Relaxed structures: HfAgZn

One point defect at a time was put into HfAgZn: Ag vacancy (next to 2 Ag, 3 Hf and 6 Zn); Ag vacancy (next to 2 Ag, 6 Hf and 3 Zn); Ag-on-Hf antisite. The perfect cell has 27 atoms. Its lattice was held, and the atoms relaxed.

HfAgZn (P-62m), relaxed in r2SCAN:
{"group": "P-62m", "cell": {"a": 7.775, "c": 3.002}, "sites": [["Ag", "1a", 0, 0, 0], ["Ag", "2d", "1/3", "2/3", 0.5], ["Hf", "3f", 0, 0.3696, 0], ["Zn", "3g", 0, 0.704, 0.5]]}

A neutral Ag vacancy (next to 2 Ag, 3 Hf and 6 Zn) in HfAgZn (P-62m), 27-atom cell, relaxed in r2SCAN:
{"group": "P-62m", "cell": {"a": 7.775, "c": 9.006}, "sites": [["Ag", "2d", "1/3", "2/3", 0.5], ["Ag", "2e", 0, 0, 0.2562], ["Ag", "4h", "1/3", "2/3", 0.1615], ["Hf", "3f", 0, 0.6828, 0], ["Hf", "6i", 0, 0.639, 0.3298], ["Zn", "3g", 0, 0.279, 0.5], ["Zn", "6i", 0, 0.3212, 0.1549]]}

A neutral Ag vacancy (next to 2 Ag, 3 Hf and 6 Zn) in HfAgZn (P-62m), 27-atom cell, relaxed in PBEsol:
{"group": "P-62m", "cell": {"a": 7.743, "c": 8.862}, "sites": [["Ag", "2d", "1/3", "2/3", 0.5], ["Ag", "2e", 0, 0, 0.2596], ["Ag", "4h", "1/3", "2/3", 0.1618], ["Hf", "3f", 0, 0.681, 0], ["Hf", "6i", 0, 0.6394, 0.3305], ["Zn", "3g", 0, 0.2815, 0.5], ["Zn", "6i", 0, 0.321, 0.156]]}

A neutral Ag vacancy (next to 2 Ag, 6 Hf and 3 Zn) in HfAgZn (P-62m), 27-atom cell, relaxed in r2SCAN:
{"group": "P-6", "cell": {"a": 7.775, "c": 9.006}, "sites": [["Ag", "1b", 0, 0, 0.5], ["Ag", "1c", "1/3", "2/3", 0], ["Ag", "2g", 0, 0, 0.168], ["Ag", "2h", "1/3", "2/3", 0.3234], ["Ag", "2i", "2/3", "1/3", 0.3457], ["Hf", "3k", 0.0065, 0.6348, 0.5], ["Hf", "6l", 0.3929, 0.3699, 0.1609], ["Zn", "3j", 0.0051, 0.2945, 0], ["Zn", "6l", 0.0031, 0.2965, 0.3305]]}

A neutral Ag vacancy (next to 2 Ag, 6 Hf and 3 Zn) in HfAgZn (P-62m), 27-atom cell, relaxed in PBEsol:
{"group": "P-6", "cell": {"a": 7.743, "c": 8.862}, "sites": [["Ag", "1b", 0, 0, 0.5], ["Ag", "1c", "1/3", "2/3", 0], ["Ag", "2g", 0, 0, 0.1672], ["Ag", "2h", "1/3", "2/3", 0.325], ["Ag", "2i", "2/3", "1/3", 0.3441], ["Hf", "3k", 0.0057, 0.6353, 0.5], ["Hf", "6l", 0.3894, 0.3686, 0.1616], ["Zn", "3j", 0.0047, 0.2961, 0], ["Zn", "6l", 0.0027, 0.2973, 0.3302]]}

A neutral Ag-on-Hf antisite in HfAgZn (P-62m), 27-atom cell, relaxed in r2SCAN:
{"group": "Amm2", "cell": {"a": 9.006, "b": 13.466, "c": 7.775}, "sites": [["Ag", "2a", 0, 0, 0.3605], ["Ag", "2a", 0, 0, 0.9964], ["Ag", "4c", 0.3378, 0, 0.0018], ["Ag", "4e", 0.5, 0.1656, 0.501], ["Ag", "8f", 0.1657, 0.1636, 0.4995], ["Hf", "4c", 0.3306, 0, 0.3681], ["Hf", "4d", 0, 0.1878, 0.815], ["Hf", "8f", 0.3325, 0.1836, 0.8185], ["Zn", "2b", 0.5, 0, 0.6994], ["Zn", "4c", 0.1633, 0, 0.7037], ["Zn", "4e", 0.5, 0.1491, 0.1515], ["Zn", "8f", 0.1691, 0.1489, 0.1474]]}

A neutral Ag-on-Hf antisite in HfAgZn (P-62m), 27-atom cell, relaxed in PBEsol:
{"group": "Amm2", "cell": {"a": 8.862, "b": 13.412, "c": 7.743}, "sites": [["Ag", "2a", 0, 0, 0.3621], ["Ag", "2a", 0, 0, 0.9973], ["Ag", "4c", 0.3372, 0, 0.0009], ["Ag", "4e", 0.5, 0.1653, 0.5006], ["Ag", "8f", 0.1655, 0.1639, 0.4998], ["Hf", "4c", 0.3302, 0, 0.3665], ["Hf", "4d", 0, 0.1869, 0.816], ["Hf", "8f", 0.3322, 0.1834, 0.8187], ["Zn", "2b", 0.5, 0, 0.6984], ["Zn", "4c", 0.1627, 0, 0.7023], ["Zn", "4e", 0.5, 0.1497, 0.151], ["Zn", "8f", 0.1681, 0.149, 0.1484]]}
